Relaxed structures: CsCaMnCl6

Films of CsCaMnCl6 with (100) faces were cut to different thicknesses. Each has the bulk's composition, and bare surfaces. Indices refer to the conventional cell of the ordered crystal (C2). The in-plane lattice was held at the bulk's, and all atoms relaxed.

CsCaMnCl6 (C2), spin-polarized, relaxed in PBEsol:
{"group": "C2", "cell": {"a": 6.916, "b": 11.056, "c": 7.606, "beta": 92.77}, "sites": [["Ca", "2b", 0, 0.6764, 0.5], ["Cl", "4c", 0.1373, 0.4736, 0.6741], ["Cl", "4c", 0.1597, 0.1842, 0.6696], ["Cl", "4c", 0.2171, 0.8143, 0.712], ["Cs", "2a", 0, 0.0008, 0], ["Mn", "2b", 0, 0.3267, 0.5]]}

The (100) surface of CsCaMnCl6 (C2), 3.5 Å film, spin-polarized, relaxed in HSE06:
9
Lattice="7.7255 0 0 0 11.3474 0 0 0 15.9979" pbc="T T F"
Cl 3.348 11.089 6.504
Cl 5.842 3.255 6.835
Cl 2.546 8.066 7.336
Ca 4.032 1.93 7.999
Cs 0.169 5.537 7.999
Mn 4.032 9.533 7.999
Cl 5.517 8.066 8.662
Cl 2.222 3.255 9.163
Cl 4.716 11.089 9.494

The (100) surface of CsCaMnCl6 (C2), 3.5 Å film, spin-polarized, relaxed in PBEsol:
9
Lattice="7.6062 0 0 0 11.056 0 0 0 15.9979" pbc="T T F"
Cl 3.358 10.794 6.474
Cl 5.749 3.192 6.809
Cl 2.472 7.848 7.383
Ca 3.969 1.885 7.999
Cs 0.166 5.397 7.999
Mn 3.969 9.282 7.999
Cl 5.467 7.848 8.615
Cl 2.19 3.192 9.189
Cl 4.58 10.794 9.524

The (100) surface of CsCaMnCl6 (C2), 3.5 Å film, spin-polarized, relaxed in r2SCAN:
9
Lattice="7.7447 0 0 0 11.1725 0 0 0 15.9979" pbc="T T F"
Cl 3.427 10.916 6.459
Cl 5.847 3.207 6.799
Cl 2.516 7.936 7.403
Ca 4.042 1.911 7.999
Cs 0.169 5.454 7.999
Mn 4.042 9.384 7.999
Cl 5.567 7.936 8.595
Cl 2.236 3.207 9.199
Cl 4.657 10.916 9.539

The (100) surface of CsCaMnCl6 (C2), 6.9 Å film, spin-polarized, relaxed in HSE06:
18
Lattice="7.7255 0 0 0 11.3474 0 0 0 19.4515" pbc="T T F"
Cl 6.598 3.05 6.474
Cl 5.172 7.683 7.553
Cl 6.036 10.748 7.764
Ca 4.856 1.901 7.895
Cl 2.894 11.34 8.222
Cs 0.042 5.455 8.418
Mn 4.275 9.491 8.464
Cl 3.204 3.876 8.652
Cl 2.391 8.277 9.071
Cl 5.841 2.604 10.381
Cl 5.028 9.549 10.799
Mn 3.958 3.817 10.987
Cs 0.464 11.129 11.034
Cl 5.338 5.666 11.23
Ca 3.377 7.575 11.556
Cl 2.196 5.075 11.688
Cl 3.061 2.009 11.899
Cl 1.634 8.724 12.978

The (100) surface of CsCaMnCl6 (C2), 6.9 Å film, spin-polarized, relaxed in PBEsol:
18
Lattice="7.6062 0 0 0 11.056 0 0 0 19.4515" pbc="T T F"
Cl 6.715 2.845 6.684
Cl 5.935 10.441 7.791
Cl 5.123 7.395 7.93
Ca 4.813 1.868 7.988
Cl 2.811 0.012 8.056
Mn 4.153 9.271 8.509
Cl 3.36 4.009 8.624
Cs 0.08 5.224 8.683
Cl 2.238 8.113 9.045
Cl 5.867 2.585 10.407
Cl 4.745 9.537 10.828
Cs 0.419 10.752 10.768
Mn 3.952 3.743 10.943
Cl 5.295 5.54 11.396
Cl 2.982 1.867 11.521
Ca 3.293 7.396 11.463
Cl 2.17 4.913 11.661
Cl 1.39 8.373 12.768

The (100) surface of CsCaMnCl6 (C2), 6.9 Å film, spin-polarized, relaxed in r2SCAN:
18
Lattice="7.7447 0 0 0 11.1725 0 0 0 19.4515" pbc="T T F"
Cl 6.811 2.905 6.582
Cl 5.198 7.481 7.818
Cl 6.051 10.558 7.797
Ca 4.909 1.893 7.898
Cl 2.895 0.023 8.104
Mn 4.249 9.358 8.507
Cl 3.371 3.981 8.595
Cs 0.08 5.317 8.63
Cl 2.324 8.179 9.083
Cl 5.929 2.593 10.369
Cs 0.428 10.903 10.822
Mn 4.004 3.772 10.944
Cl 4.881 9.567 10.856
Cl 5.358 5.609 11.347
Cl 3.055 1.895 11.633
Ca 3.343 7.48 11.553
Cl 2.202 4.972 11.655
Cl 1.441 8.491 12.869

The (100) surface of CsCaMnCl6 (C2), 10.4 Å film, spin-polarized, relaxed in HSE06:
27
Lattice="7.7255 0 0 0 11.3474 0 0 0 22.9051" pbc="T T F"
Cl 6.374 3.05 6.738
Cl 3.664 7.77 6.726
Cl 4.827 10.779 6.726
Cs 0.396 5.643 7.805
Ca 4.581 1.875 8.105
Mn 3.614 9.481 8.123
Cl 2.617 0.065 8.906
Cl 3.002 3.757 9.124
Cl 2.228 8.276 9.564
Cl 5.53 9.149 9.679
Cl 5.642 2.148 10.64
Cl 5.665 5.41 10.735
Mn 4.201 3.771 11.453
Ca 4.201 7.626 11.453
Cs 0.338 10.89 11.453
Cl 2.736 5.41 12.17
Cl 2.76 2.148 12.265
Cl 2.871 9.149 13.226
Cl 6.173 8.276 13.341
Cl 5.399 3.757 13.781
Cl 5.784 0.065 13.999
Ca 3.82 1.875 14.8
Mn 4.788 9.481 14.782
Cs 0.28 5.643 15.1
Cl 2.028 3.05 16.167
Cl 4.737 7.77 16.18
Cl 3.575 10.779 16.179

The (100) surface of CsCaMnCl6 (C2), 10.4 Å film, spin-polarized, relaxed in PBEsol:
27
Lattice="7.6062 0 0 0 11.056 0 0 0 22.9051" pbc="T T F"
Cl 6.319 2.987 6.809
Cl 4.694 10.485 6.755
Cl 3.548 7.505 6.851
Cs 0.401 5.539 7.909
Ca 4.535 1.821 8.155
Mn 3.526 9.231 8.191
Cl 2.555 0.09 8.955
Cl 2.959 3.678 9.167
Cl 2.15 8.082 9.653
Cl 5.447 8.93 9.666
Cl 5.569 2.055 10.666
Cl 5.6 5.273 10.742
Mn 4.136 3.661 11.453
Ca 4.136 7.443 11.453
Cs 0.333 10.604 11.453
Cl 2.703 2.055 12.239
Cl 2.672 5.273 12.163
Cl 2.825 8.93 13.239
Cl 6.122 8.082 13.252
Cl 5.312 3.678 13.738
Cl 5.717 0.09 13.95
Ca 3.737 1.821 14.75
Mn 4.746 9.231 14.714
Cs 0.265 5.539 14.997
Cl 1.953 2.987 16.096
Cl 4.724 7.505 16.054
Cl 3.578 10.485 16.15

The (100) surface of CsCaMnCl6 (C2), 10.4 Å film, spin-polarized, relaxed in r2SCAN:
27
Lattice="7.7447 0 0 0 11.1725 0 0 0 22.9051" pbc="T T F"
Cl 4.792 10.598 6.708
Cl 6.429 3 6.781
Cl 3.644 7.573 6.801
Cs 0.377 5.627 7.873
Ca 4.599 1.847 8.112
Mn 3.601 9.324 8.149
Cl 2.617 0.086 8.924
Cl 3.018 3.725 9.141
Cl 2.212 8.153 9.627
Cl 5.536 9.029 9.664
Cl 5.652 2.068 10.647
Cl 5.687 5.332 10.723
Mn 4.211 3.698 11.453
Ca 4.211 7.517 11.453
Cs 0.339 10.731 11.453
Cl 2.735 5.332 12.182
Cl 2.77 2.068 12.258
Cl 2.886 9.029 13.241
Cl 6.21 8.153 13.278
Cl 5.404 3.725 13.764
Cl 5.805 0.086 13.981
Ca 3.823 1.847 14.793
Mn 4.822 9.324 14.757
Cs 0.3 5.627 15.032
Cl 1.993 3 16.124
Cl 4.778 7.573 16.104
Cl 3.63 10.598 16.197

The (100) surface of CsCaMnCl6 (C2), 13.8 Å film, spin-polarized, relaxed in HSE06:
36
Lattice="7.7255 0 0 0 11.3474 0 0 0 26.3587" pbc="T T F"
Cl 5.606 3.435 6.465
Cl 4.841 7.781 6.791
Cl 5.437 10.93 7.062
Cs 7.702 5.653 7.729
Ca 4.242 1.939 7.995
Mn 4.109 9.416 8.091
Cl 2.557 11.127 8.406
Cl 2.592 8 9.133
Cl 2.497 3.461 9.351
Cl 5.619 9.276 10.047
Cl 5.452 2.102 10.433
Cl 5.36 5.369 10.434
Cs 0.467 11.329 11.223
Mn 4.111 3.717 11.425
Ca 4.074 7.609 11.466
Cl 2.744 5.339 12.322
Cl 2.924 2.121 12.589
Cl 2.735 9.364 12.926
Cl 5.835 3.69 13.433
Cl 5.647 7.795 13.77
Cl 5.826 11.013 14.037
Ca 4.496 1.935 14.893
Mn 4.46 9.39 14.934
Cs 0.378 5.655 15.136
Cl 3.119 7.776 15.925
Cl 3.211 11.043 15.925
Cl 2.952 3.602 16.311
Cl 6.074 9.135 17.008
Cl 5.979 2.326 17.226
Cl 6.013 5.453 17.952
Mn 4.462 3.742 18.268
Ca 4.329 7.612 18.364
Cs 0.868 11.327 18.63
Cl 3.133 5.256 19.297
Cl 3.729 2.107 19.568
Cl 2.964 9.108 19.894

The (100) surface of CsCaMnCl6 (C2), 13.8 Å film, spin-polarized, relaxed in PBEsol:
36
Lattice="7.6062 0 0 0 11.056 0 0 0 26.3587" pbc="T T F"
Cl 5.449 3.412 6.588
Cl 4.715 7.505 6.964
Cl 5.275 10.643 7.123
Cs 7.548 5.533 7.883
Ca 4.108 1.897 8.088
Mn 3.973 9.164 8.184
Cl 2.413 10.838 8.43
Cl 2.452 7.794 9.238
Cl 2.352 3.336 9.482
Cl 5.465 9.102 10.094
Cl 5.192 5.229 10.418
Cl 5.321 1.997 10.485
Cs 0.455 0.012 11.236
Mn 4.005 3.604 11.469
Ca 3.957 7.427 11.498
Cl 2.663 5.2 12.394
Cl 2.864 2.024 12.649
Cl 2.666 9.165 12.979
Cl 5.772 3.637 13.379
Cl 5.574 7.552 13.709
Cl 5.775 10.728 13.965
Ca 4.481 1.899 14.861
Mn 4.433 9.132 14.889
Cs 0.377 5.54 15.123
Cl 3.117 7.525 15.874
Cl 3.246 10.758 15.94
Cl 2.973 3.574 16.265
Cl 6.086 8.864 16.877
Cl 5.986 2.266 17.121
Cl 6.025 5.31 17.929
Mn 4.465 3.636 18.175
Ca 4.33 7.425 18.271
Cs 0.89 0.005 18.476
Cl 3.163 5.115 19.235
Cl 3.723 1.977 19.394
Cl 2.989 8.94 19.771

The (100) surface of CsCaMnCl6 (C2), 13.8 Å film, spin-polarized, relaxed in r2SCAN:
36
Lattice="7.7447 0 0 0 11.1725 0 0 0 26.3587" pbc="T T F"
Cl 5.576 3.455 6.527
Cl 4.807 7.583 6.886
Cl 5.415 10.758 7.083
Cs 7.725 5.624 7.828
Ca 4.204 1.928 8.014
Mn 4.078 9.26 8.132
Cl 2.505 10.961 8.371
Cl 2.536 7.877 9.205
Cl 2.427 3.38 9.422
Cl 5.58 9.171 10.076
Cl 5.41 2.004 10.444
Cl 5.291 5.282 10.387
Cs 0.467 0.018 11.193
Mn 4.085 3.637 11.446
Ca 4.047 7.493 11.49
Cl 2.726 5.256 12.385
Cl 2.924 2.035 12.631
Cl 2.738 9.254 12.97
Cl 5.854 3.668 13.389
Cl 5.667 7.622 13.727
Cl 5.865 10.843 13.974
Ca 4.545 1.907 14.869
Mn 4.506 9.223 14.913
Cs 0.38 5.604 15.165
Cl 3.182 7.59 15.915
Cl 3.301 10.868 15.972
Cl 3.011 3.585 16.283
Cl 6.164 8.966 16.937
Cl 6.056 2.291 17.153
Cl 6.087 5.375 17.987
Mn 4.514 3.674 18.227
Ca 4.388 7.514 18.344
Cs 0.866 0.037 18.531
Cl 3.177 5.171 19.275
Cl 3.785 1.997 19.473
Cl 3.016 9.042 19.832
